Relaxed structures: BaIn2Al2

Biaxial strain was applied to BaIn2Al2 in the (001) plane. Positive strain is tensile. Indices refer to the conventional cell of the ordered crystal (Imm2). On the tetragonal axes of the simpler crystal in which Al and In aren't told apart, (001) is of the type {001}. The atoms and the rest of the lattice relaxed, so that the only stress is the imposed one.

BaIn2Al2 (Imm2), +1.2% biaxial strain in the (001) plane, relaxed in PBEsol (GPAW):
{"group": "Imm2", "cell": {"a": 4.781, "b": 4.793, "c": 11.449}, "sites": [["Al", "2a", 0, 0, 0.3775], ["Al", "2b", 0, 0.5, 0.2544], ["Ba", "2a", 0, 0, 0.9993], ["In", "2a", 0, 0, 0.6137], ["In", "2b", 0, 0.5, 0.7551]]}

BaIn2Al2 (Imm2), +2.4% biaxial strain in the (001) plane, relaxed in PBEsol (GPAW):
{"group": "Imm2", "cell": {"a": 4.837, "b": 4.85, "c": 11.311}, "sites": [["Al", "2a", 0, 0, 0.3757], ["Al", "2b", 0, 0.5, 0.2546], ["Ba", "2a", 0, 0, 0.9997], ["In", "2a", 0, 0, 0.6148], ["In", "2b", 0, 0.5, 0.7552]]}

BaIn2Al2 (Imm2), +3.6% biaxial strain in the (001) plane, relaxed in PBEsol (GPAW):
{"group": "Imm2", "cell": {"a": 4.894, "b": 4.907, "c": 11.171}, "sites": [["Al", "2a", 0, 0, 0.3737], ["Al", "2b", 0, 0.5, 0.2547], ["Ba", "2a", 0, 0, 0.0002], ["In", "2a", 0, 0, 0.616], ["In", "2b", 0, 0.5, 0.7555]]}

BaIn2Al2 (Imm2), +3.6% biaxial strain in the (001) plane, other dimensions held, relaxed in PBEsol (GPAW):
{"group": "Imm2", "cell": {"a": 4.894, "b": 4.907, "c": 11.547}, "sites": [["Al", "2a", 0, 0, 0.3759], ["Al", "2b", 0, 0.5, 0.2547], ["Ba", "2a", 0, 0, 0.9996], ["In", "2a", 0, 0, 0.6148], ["In", "2b", 0, 0.5, 0.755]]}
